Relaxed structures: AgCuS

The amount of Zn in AgCuS was varied, by putting it in place of one Cu atom in cells of 24 and 12 atoms. In each cell the atoms and the lattice relaxed.

AgCuS (Cmcm), relaxed in PBE (VASP):
{"group": "Cmcm", "cell": {"a": 3.973, "b": 6.839, "c": 8.47}, "sites": [["Ag", "4a", 0, 0, 0], ["Cu", "4c", 0, 0.4847, 0.75], ["S", "4c", 0, 0.1773, 0.25]]}

AgCuS (Cmcm), relaxed in PBE+D3 (SIESTA) (doubtful: it relaxed to a cell whose proportions differ from the given one's by over 8%):
{"group": "Cmcm", "cell": {"a": 4.146, "b": 6.432, "c": 7.973}, "sites": [["Ag", "4a", 0, 0, 0], ["Cu", "4c", 0, 0.4078, 0.75], ["S", "4c", 0, 0.2311, 0.25]]}

Zn substituting for Cu in AgCuS (Cmcm), 12.5% Zn, relaxed in PBE (VASP):
{"group": "Fmm2", "cell": {"a": 7.871, "b": 17.431, "c": 13.823}, "sites": [["Ag", "8c", 0, 0.1262, 0.8845], ["Ag", "8c", 0, 0.1264, 0.3958], ["Ag", "16e", 0.212, 0.1289, 0.6469], ["Cu", "4a", 0, 0, 0.6357], ["Cu", "8b", 0.25, 0.25, 0.391], ["Cu", "8c", 0, 0.2421, 0.1402], ["Cu", "8d", 0.2458, 0, 0.388], ["S", "4a", 0, 0, 0.4724], ["S", "4a", 0, 0, 0.9665], ["S", "8b", 0.25, 0.25, 0.0566], ["S", "8c", 0, 0.247, 0.3063], ["S", "8d", 0.2489, 0, 0.7226], ["Zn", "4a", 0, 0, 0.1353]]}

Zn substituting for Cu in AgCuS (Cmcm), 25% Zn, relaxed in PBE (VASP):
12
Lattice="3.9492 0 0 0 -6.7417 -0.4093 -1.9746 2.8733 -8.7281" pbc="T T T"
Zn -0.014 -3.933 -7.753
S -0.014 0.444 -7.108
Cu 1.96 -0.728 -6.967
S 1.96 -3.003 -6.801
Ag -0.014 -0.36 -4.786
Ag 1.96 -2.48 -4.384
S 1.96 -4.546 -2.812
Cu -0.014 -3.508 -2.504
S -0.014 -1.207 -2.469
Cu 1.96 -0.094 -2.547
Ag -0.014 -6.116 -0.955
Ag 1.96 -4.036 -0.338
